Relaxed structures: HfMn2

Biaxial strain was applied to HfMn2 in the (11-20) plane. Positive strain is tensile. The atoms and the rest of the lattice relaxed, so that the only stress is the imposed one.

HfMn2 (P63/mmc), relaxed in LDA (VASP):
{"group": "P6_3/mmc", "cell": {"a": 4.78, "c": 7.953}, "sites": [["Hf", "4f", "1/3", "2/3", 0.0632], ["Mn", "2a", 0, 0, 0], ["Mn", "6h", 0.1709, 0.3418, 0.75]]}

HfMn2 (P63/mmc), -2% biaxial strain in the (11-20) plane, relaxed in LDA (VASP):
{"group": "Cmcm", "cell": {"a": 4.91, "b": 8.113, "c": 7.793}, "sites": [["Hf", "8f", 0, 0.3317, 0.5623], ["Mn", "4a", 0, 0, 0], ["Mn", "4c", 0, 0.1721, 0.25], ["Mn", "8g", 0.2443, 0.4155, 0.25]]}

HfMn2 (P63/mmc), -1% biaxial strain in the (11-20) plane, relaxed in LDA (VASP):
{"group": "Cmcm", "cell": {"a": 4.844, "b": 8.196, "c": 7.873}, "sites": [["Hf", "8f", 0, 0.3324, 0.5627], ["Mn", "4a", 0, 0, 0], ["Mn", "4c", 0, 0.171, 0.25], ["Mn", "8g", 0.2436, 0.415, 0.25]]}

HfMn2 (P63/mmc), +1% biaxial strain in the (11-20) plane, relaxed in LDA (VASP):
{"group": "Cmcm", "cell": {"a": 4.717, "b": 8.362, "c": 8.032}, "sites": [["Hf", "8f", 0, 0.3345, 0.0637], ["Mn", "4a", 0, 0, 0], ["Mn", "4c", 0, 0.1718, 0.75], ["Mn", "8g", 0.2447, 0.4143, 0.75]]}

HfMn2 (P63/mmc), +2% biaxial strain in the (11-20) plane, relaxed in LDA (VASP):
{"group": "Cmcm", "cell": {"a": 4.657, "b": 8.444, "c": 8.112}, "sites": [["Hf", "8f", 0, 0.3357, 0.0644], ["Mn", "4a", 0, 0, 0], ["Mn", "4c", 0, 0.1733, 0.75], ["Mn", "8g", 0.2462, 0.4143, 0.75]]}

HfMn2 (P63/mmc), +2% biaxial strain in the (11-20) plane, other dimensions held, relaxed in LDA (VASP):
{"group": "Cmcm", "cell": {"a": 4.78, "b": 8.444, "c": 8.112}, "sites": [["Hf", "8f", 0, 0.3344, 0.0639], ["Mn", "4a", 0, 0, 0], ["Mn", "4c", 0, 0.1718, 0.75], ["Mn", "8g", 0.2441, 0.4142, 0.75]]}
